Orthorhombic KLiTa2S6 from first principles

This crystal was built from NaLiTa2O6 (Cmmm; itself made from LiTaO3 by substitution) by replacing O by S, then replacing Na by K.

We optimised the atoms and lattice with plane-wave r2SCAN in VASP, keeping the symmetry. For comparison we relaxed it with PBEsol (VASP) and the machine-learned potential MACE-MPA-0.

Computing times, on virtual CPUs of a shared Intel Xeon server
Method | k-points | One run
r2SCAN (VASP) | 6×6×7 | 4.2 min on 2 CPUs
PBEsol (VASP) | 6×6×7 | 3.5 min on 1 CPU
MACE-MPA-0 | n/a | under 1 s on 1 CPU
One run is the wall time to compute the 10-atom cell from scratch, at fixed geometry with those k-points, plus any analysis of its bands, orbitals and charges, which differs between methods.

A machine-learned potential finds that this structure, once disturbed, distorts and gains at least 85 meV per atom. The formation energy's elemental references include the S8 molecule. The density of states is a broadened average over interpolated bands, and can be 20% or more from the value at the Fermi level itself.

The crystal is orthorhombic (Cmmm). Its primitive cell in POSCAR format:
KLiTa2S6
1.0
4.6371 -4.6922 0
4.6371 4.6922 0
0 0 4.8758
Li S K Ta
1 6 1 2
Direct
0.5 0.5 0.5
0 0.5 0.5
0.8146 0.1854 0
0.6725 0.6725 0
0.5 0 0.5
0.3275 0.3275 0
0.1854 0.8146 0
0 0 0.5
0 0.5 0
0.5 0 0

Property | r2SCAN | PBEsol | MACE-MPA-0
Formation energy (eV/atom) | −1.087 | −0.948 | −0.886
Volume per atom (Å³) | 21.22 | 20.58 | 21.78
Bulk modulus (GPa) | n/a | n/a | 65
Density of states at E_F (states/eV per atom) | 0.16 | 0.21 | n/a

It has no band gap in r2SCAN, and the states at the Fermi level are mainly S p and Ta d.

At 0 K, MACE-MPA-0 finds it unstable, with imaginary vibration at the zone centre (down to 240i cm⁻¹).